Relaxed structures: HfZrO4

In HfZrO4, every O atom was replaced by S or Se. Each began in the structure of HfZrO4, and the atoms and the lattice relaxed within its symmetry.

HfZrS4 (Pc), relaxed in PBEsol (VASP):
{"group": "Pc", "cell": {"a": 6.009, "b": 6.325, "c": 6.273, "beta": 99.04}, "sites": [["Hf", "2a", 0.2908, 0.1902, 0.6992], ["S", "2a", 0.0837, 0.1144, 0.3171], ["S", "2a", 0.419, 0.4797, 0.9945], ["S", "2a", 0.5763, 0.0208, 0.0049], ["S", "2a", 0.9202, 0.3824, 0.686], ["Zr", "2a", 0.71, 0.3107, 0.2984]]}
